Relaxed structures: WCrSi4

One point defect at a time was put into WCrSi4: Cr vacancy; O interstitial. The perfect cell has 36 atoms. Its lattice was held, and the atoms relaxed.

A neutral Cr vacancy in WCrSi4 (C2/m), 36-atom cell, relaxed in PBEsol:
{"group": "C2/m", "cell": {"a": 12.123, "b": 9.421, "c": 8.279, "beta": 107.11}, "sites": [["Cr", "2d", 0, 0.5, 0.5], ["Cr", "4g", 0, 0.335, 0], ["Cr", "4h", 0, 0.1672, 0.5], ["Si", "4i", 0.0801, 0.5, 0.2447], ["Si", "4i", 0.0802, 0, 0.739], ["Si", "4i", 0.1613, 0, 0.4974], ["Si", "4i", 0.1619, 0.5, 0.9977], ["Si", "8j", 0.0775, 0.1639, 0.238], ["Si", "8j", 0.0795, 0.3331, 0.7442], ["Si", "8j", 0.1598, 0.1665, 0.9982], ["Si", "8j", 0.1609, 0.3316, 0.4962], ["W", "4i", 0.2494, 0, 0.2504], ["W", "8j", 0.2492, 0.1663, 0.7499]]}

A neutral O interstitial in WCrSi4 (C2/m), 36-atom cell, relaxed in PBEsol:
37
Lattice="1.7597 4.7107 5.8007 1.7597 -4.7107 5.8007 8.2789 0 0.0331" pbc="T T T"
Si 2.481 -0.063 0.874
Si 0.691 1.229 1.886
Si 4.72 -0.067 1.96
W 2.973 -1.591 2.923
W 2.943 1.576 2.861
W 7.089 -0.049 2.982
Si 9.459 3.112 3.946
Si 9.476 -3.156 4.008
Si 5.334 -1.61 3.994
Si 9.471 0.022 3.978
Si 5.33 1.562 3.959
Si 3.503 -3.141 4.917
Si 7.704 -1.572 4.945
Si 3.574 0.044 4.856
Si 7.669 1.547 4.928
Si 3.516 3.104 4.876
Cr 1.896 -1.366 5.616
Cr 5.916 0.009 5.826
Cr 1.79 1.572 5.803
Cr 1.801 4.573 5.786
Cr 5.991 -3.146 5.866
Cr 5.925 3.101 5.854
Si 4.17 -1.535 6.72
Si 4.194 1.56 6.746
Si 8.224 -3.366 6.799
Si 8.325 0.025 6.772
Si 8.322 3.098 6.77
O 9.581 -2.32 7.158
Si 6.529 -1.556 7.7
Si 2.387 0.048 7.683
Si 6.514 1.551 7.72
Si 2.377 3.087 7.693
W 4.736 0.003 8.738
W 8.871 1.564 8.763
W 8.809 -1.544 8.884
Si 7.079 0.002 9.784
Si 9.447 -0.027 10.704
